Relaxed structures: Au3Mg2

One point defect at a time was put into Au3Mg2: Mg vacancy; Au-on-Mg antisite. The perfect cell has 30 atoms. Its lattice was held, and the atoms relaxed.

Au3Mg2 (P-3m1), relaxed in r2SCAN (VASP):
{"group": "P-3m1", "cell": {"a": 4.507, "c": 5.668}, "sites": [["Au", "1a", 0, 0, 0], ["Au", "2d", "1/3", "2/3", 0.1952], ["Mg", "2d", "1/3", "2/3", 0.6738]]}

A neutral Mg vacancy in Au3Mg2 (P-3m1), 30-atom cell, relaxed in r2SCAN (VASP):
{"group": "P31m", "cell": {"a": 7.806, "c": 11.336}, "sites": [["Au", "1a", 0, 0, 0.4402], ["Au", "1a", 0, 0, 0.9286], ["Au", "2b", "1/3", "2/3", 0.3861], ["Au", "2b", "1/3", "2/3", 0.8915], ["Au", "3c", 0, 0.3514, 0.496], ["Au", "3c", 0, 0.3532, 0.0026], ["Au", "3c", 0, 0.6806, 0.5999], ["Au", "3c", 0, 0.6972, 0.0995], ["Mg", "1a", 0, 0, 0.6884], ["Mg", "2b", "1/3", "2/3", 0.1495], ["Mg", "2b", "1/3", "2/3", 0.6519], ["Mg", "3c", 0, 0.6699, 0.8403], ["Mg", "3c", 0, 0.684, 0.3354]]}

A neutral Mg vacancy in Au3Mg2 (P-3m1), 30-atom cell, relaxed in PBEsol (Quantum ESPRESSO):
{"group": "P31m", "cell": {"a": 7.779, "c": 11.211}, "sites": [["Au", "1a", 0, 0, 0.0647], ["Au", "1a", 0, 0, 0.5565], ["Au", "2b", "1/3", "2/3", 0.1046], ["Au", "2b", "1/3", "2/3", 0.6086], ["Au", "3c", 0, 0.3053, 0.9055], ["Au", "3c", 0, 0.3194, 0.4052], ["Au", "3c", 0, 0.6476, 0.9972], ["Au", "3c", 0, 0.6501, 0.5035], ["Mg", "1a", 0, 0, 0.3102], ["Mg", "2b", "1/3", "2/3", 0.3474], ["Mg", "2b", "1/3", "2/3", 0.8487], ["Mg", "3c", 0, 0.3146, 0.6659], ["Mg", "3c", 0, 0.3302, 0.1606]]}

A neutral Au-on-Mg antisite in Au3Mg2 (P-3m1), 30-atom cell, relaxed in r2SCAN (VASP):
{"group": "P31m", "cell": {"a": 7.806, "c": 11.336}, "sites": [["Au", "1a", 0, 0, 0.2004], ["Au", "1a", 0, 0, 0.4446], ["Au", "1a", 0, 0, 0.9258], ["Au", "2b", "1/3", "2/3", 0.3873], ["Au", "2b", "1/3", "2/3", 0.8905], ["Au", "3c", 0, 0.3502, 0.9974], ["Au", "3c", 0, 0.3533, 0.4984], ["Au", "3c", 0, 0.6798, 0.0938], ["Au", "3c", 0, 0.6821, 0.5983], ["Mg", "1a", 0, 0, 0.6883], ["Mg", "2b", "1/3", "2/3", 0.151], ["Mg", "2b", "1/3", "2/3", 0.6521], ["Mg", "3c", 0, 0.6693, 0.8378], ["Mg", "3c", 0, 0.6856, 0.3339]]}

A neutral Au-on-Mg antisite in Au3Mg2 (P-3m1), 30-atom cell, relaxed in PBEsol (Quantum ESPRESSO):
{"group": "P31m", "cell": {"a": 7.779, "c": 11.211}, "sites": [["Au", "1a", 0, 0, 0.0693], ["Au", "1a", 0, 0, 0.557], ["Au", "1a", 0, 0, 0.8036], ["Au", "2b", "1/3", "2/3", 0.1043], ["Au", "2b", "1/3", "2/3", 0.6069], ["Au", "3c", 0, 0.3186, 0.4064], ["Au", "3c", 0, 0.3202, 0.9099], ["Au", "3c", 0, 0.6493, 0.5012], ["Au", "3c", 0, 0.6509, 0.0019], ["Mg", "1a", 0, 0, 0.3118], ["Mg", "2b", "1/3", "2/3", 0.3464], ["Mg", "2b", "1/3", "2/3", 0.847], ["Mg", "3c", 0, 0.3145, 0.6671], ["Mg", "3c", 0, 0.3306, 0.1632]]}
